Relaxed structures: YScO3

Superlattices of YScO3 and BiScO3 were built with (0001) interfaces. Each has n planes of Y and then n of Bi, and n was varied. Indices refer to the conventional cell of the ordered crystal (P63/mmc). Each stands free: its atoms and lattice relaxed, so the two kinds of layer share one in-plane lattice. The two pure crystals are given unstrained, in the same structure.

BiScO3 (P63/mmc), unstable to distortion according to a learned potential, relaxed in PBE (VASP):
{"group": "P6_3/mmc", "cell": {"a": 3.646, "c": 13.015}, "sites": [["Bi", "2a", 0, 0, 0], ["O", "2b", 0, 0, 0.25], ["O", "4f", "1/3", "2/3", 0.0894], ["Sc", "2c", "1/3", "2/3", 0.25]]}
